Relaxed structures: NbTi3O8

One point defect at a time was put into NbTi3O8: O vacancy (site 3 of 3); Ti vacancy (site 2 of 2); H interstitial. The perfect cell has 24 atoms. Its lattice was held, and the atoms relaxed.

A neutral H interstitial in NbTi3O8 (Cmmm), 24-atom cell, relaxed in r2SCAN:
25
Lattice="0 -6.5638 0 -6.6127 0 0 3.3064 3.2819 -5.964" pbc="T T T"
O 0.099 -1.92 -5.881
O -3.288 -1.275 -5.922
O -3.195 1.334 -5.908
O 0.005 2.06 -5.874
Ti 0.053 0.086 -5.789
H 1.904 2.129 -4.503
O 2.008 -3.462 -4.433
O -1.998 -3.18 -4.423
Ti -0.114 -3.165 -4.441
Ti -3.234 -0.067 -4.426
O -1.315 0.072 -4.433
O 1.447 0.238 -4.437
Nb 0.059 0.118 -2.962
O -0.005 -4.493 -2.931
O 0.108 -1.934 -2.945
O -3.312 -1.287 -2.935
O -3.201 1.322 -2.92
Nb -3.162 -3.278 -2.774
O -4.562 -3.291 -1.434
O -1.886 -3.213 -1.393
Ti 0.118 -3.151 -1.381
O -5.19 0.033 -1.436
O -1.284 -0.049 -1.42
Ti -3.22 0.058 -1.381
Ti -6.512 -6.505 -0.094

A neutral H interstitial in NbTi3O8 (Cmmm), 24-atom cell, relaxed in PBEsol:
25
Lattice="0 -6.5541 0 -6.6062 0 0 3.3031 3.277 -5.9273" pbc="T T T"
O -3.29 -1.272 -5.883
O -3.189 1.336 -5.862
O 0.107 -1.916 -5.847
Ti 0.055 0.089 -5.779
O 0.003 2.057 -5.845
H 1.895 2.087 -4.468
O 2.004 -3.475 -4.403
O -1.996 -3.168 -4.399
Ti -0.109 -3.163 -4.412
Ti -3.227 -0.054 -4.405
O -1.302 0.063 -4.403
O 1.439 0.251 -4.408
O -0.007 -4.483 -2.91
O 0.119 -1.927 -2.929
O -3.313 -1.279 -2.915
Nb 0.061 0.114 -2.945
O -3.194 1.322 -2.905
Nb -3.168 -3.265 -2.762
O -4.563 -3.293 -1.416
O -1.883 -3.21 -1.376
Ti 0.11 -3.154 -1.376
O -5.192 0.046 -1.428
O -1.275 -0.039 -1.415
Ti -3.215 0.064 -1.377
Ti -6.506 -6.499 -0.079
